Crystal record: Sr2NbSnO6 (P4/m)

Sr2NbSnO6 was built from Sr2HfSnO6 (P4/m; itself made from SrHfO3 by substitution) by replacing Hf by Nb.

How was it computed?
The geometry is from PBEsol (VASP, 520 eV cutoff) under symmetry constraints. Values from the machine-learned potential MACE-MPA-0 follow a separate relaxation.

Computing times, on virtual CPUs of a shared server
Method | k-points | One run
PBEsol (VASP) | 6×6×8 | 4.8 min on 2 CPUs
r2SCAN (VASP) | 6×6×8 | 6.2 min on 6 CPUs
MACE-MPA-0 | n/a | under 1 s on 1 CPU
One run is the wall time to compute the 10-atom cell from scratch, at fixed geometry with those k-points, plus any analysis of its bands, orbitals and charges, which differs between methods.

A machine-learned potential finds that this structure, once disturbed, distorts and gains at least 38 meV per atom. The density of states is a broadened average over interpolated bands, and can be 20% or more from the value at the Fermi level itself.

Where are the atoms?
The crystal is tetragonal (P4/m). Its primitive cell in POSCAR format:
Sr2NbSnO6
1.0
-5.7197 0 0
0 -5.7197 0
0 0 4.1182
O Sr Sn Nb
6 2 1 1
Direct
0.6811 0.2014 0.5
0.7986 0.6811 0.5
0 0 0
0.5 0.5 0
0.2014 0.3189 0.5
0.3189 0.7986 0.5
0 0.5 0
0.5 0 0
0 0 0.5
0.5 0.5 0.5

What does the calculation predict?
Formation energy (eV/atom): PBEsol gives −2.612, MACE-MPA-0 gives −2.632
Volume per atom (Å³): PBEsol gives 13.47, MACE-MPA-0 gives 13.76
Bulk modulus (GPa): MACE-MPA-0 gives 125
Density of states at E_F (states/eV per atom): PBEsol gives 0.34

It has no band gap in PBEsol.

What is known of its stability?
At 0 K, MACE-MPA-0 finds it unstable, with imaginary vibration in a supercell of 80 atoms (down to 112i cm⁻¹).